Crystal record: Cu2TlAlS4 (I-42m)

This crystal was modelled from Cu2InAlS4 (I-42m) by replacing In by Tl.

Structure relaxed by r2SCAN in our DFT code. Relaxed separately: the hybrid HSE06 (our DFT code), PBEsol (our DFT code) and PBEsol+U (VASP; U = 5.2 eV on Cu d).

Computing times, on virtual CPUs of a shared AMD EPYC server
Method | k-points | One run
r2SCAN (our DFT code) | 6×6×6 | 66 s on 1 CPU
r2SCAN (VASP) | 6×6×6 | not given
PBEsol (our DFT code) | 6×6×6 | 38 s on 1 CPU
PBEsol+U (VASP) | 6×6×6 | not given
r2SCAN+rVV10 (our DFT code) | 6×6×6 | 38 s on 1 CPU
TASK (VASP) | 6×6×6 | not given
PBE0 (our DFT code) | 3×3×3 | 67 s on 1 CPU
HSE06 (our DFT code) | 3×3×3 | 67 s on 1 CPU
One run is the wall time to compute the 8-atom cell from scratch, at fixed geometry with those k-points, plus any analysis of its bands, orbitals and charges, which differs between methods. Semilocal runs correct the energies, forces and stresses of PBE0 (our DFT code) and HSE06 (our DFT code) for a coarse k-mesh, and a single run's time leaves them out.

Spin-orbit coupling is left out of the properties listed below, though the crystal holds Tl. The formation energy's elemental references include the S8 molecule. The HSE06 k-mesh is coarse, which can put its gap about 0.1 eV off.

The crystal is tetragonal (I-42m). Its primitive cell in POSCAR format:
Cu2TlAlS4
1.0
5.3622 0 3.8811
5.3622 0 -3.8811
-5.3622 3.8811 0
Al S Cu Tl
1 4 2 1
Direct
0.5 0.5 0
0.1397 0.5899 0
0.4101 0.4101 0.5498
0.5899 0.1397 0
0.8603 0.8603 0.4502
0.25 0.75 0.5
0.75 0.25 0.5
0 0 0

Al has 4 S at 2.27 Å; Tl has 4 S at 2.58 Å; Cu has 4 S at 2.31 Å.

Property | Method and value
Band gap (eV) | r2SCAN gives 0.02, HSE06 gives 0.96, PBEsol gives 0.00
Formation energy (eV/atom) | r2SCAN gives −0.655, HSE06 gives −0.645, PBEsol gives −0.541
Volume per atom (Å³) | r2SCAN gives 20.19, HSE06 gives 20.39, PBEsol gives 19.79, PBEsol+U gives 19.77
Bulk modulus (GPa) | PBEsol gives 77
Harmonic-mean electron mass (m_e) | HSE06 gives 0.184
Harmonic-mean hole mass (m_e) | HSE06 gives 0.44
Shear modulus (GPa) | PBEsol gives 28

The r2SCAN gap is so narrow that the bands may be crossed or inverted. PBE0 typically makes a semiconductor's gap 0.5 eV too wide. The hybrid PBE0 in our DFT code disagrees on the band gap, giving 1.66 eV.

At 0 K, r2SCAN finds no imaginary vibration at the zone centre.